Orthorhombic In5B3N8 from first principles

This crystal was derived from In5Ga3N8 (Cmm2; itself made from Ga3AlN4 by substitution) by replacing Ga by B.

PBEsol: plane-wave DFT (VASP), gave the structure
HSE06@PBE: hybrid DFT (GPAW), at the PBEsol geometry
PET-MAD-S 1.6: machine-learned potential, relaxed for itself

Computing times, on virtual CPUs of a shared server
Method | k-points | One run
PBEsol (VASP) | 5×5×3 | not given
HSE06@PBE (GPAW) | 3×3×2 | 4.1 min on 4 CPUs
PET-MAD-S 1.6 | n/a | under 1 s on 1 CPU
One run is the wall time to compute the 16-atom cell from scratch, at fixed geometry with those k-points, plus any analysis of its bands, orbitals and charges, which differs between methods.

A machine-learned potential finds that this structure, once disturbed, distorts and gains at least 201 meV per atom.

data_In5B3N8
_symmetry_space_group_name_H-M 'Cmm2'
_symmetry_Int_Tables_number 35
_cell_length_a 6.187
_cell_length_b 6.279
_cell_length_c 9.223
_cell_angle_alpha 90
_cell_angle_beta 90
_cell_angle_gamma 90
loop_
_atom_site_label
_atom_site_fract_x
_atom_site_fract_y
_atom_site_fract_z
N1 0.2512 0 0.6201
N2 0 0.3022 0.9276
N3 0.2893 0 0.1433
N4 0 0.2393 0.31
B1 0 0.5 0.0356
B2 0.25 0.25 0.228
In1 0 0 0.0294
In2 0.25 0.25 0.7728
In3 0 0 0.4701
In4 0 0.5 0.4613

Property | PBEsol | HSE06@PBE | PET-MAD-S 1.6
Band gap (eV) | 0.41 | 1.38 | n/a
Formation energy (eV/atom) | −0.029 | n/a | −0.047
Volume per atom (Å³) | 11.20 | n/a | 11.27
Harmonic-mean electron mass (m_e) | 0.105 | n/a | n/a

In PBEsol the gap is direct; the valence edge is mainly N p; the conduction edge is mainly N s, In s and N p.

At 0 K, PET-MAD-S 1.6 finds it unstable, with imaginary vibration at the zone centre (down to 299i cm⁻¹).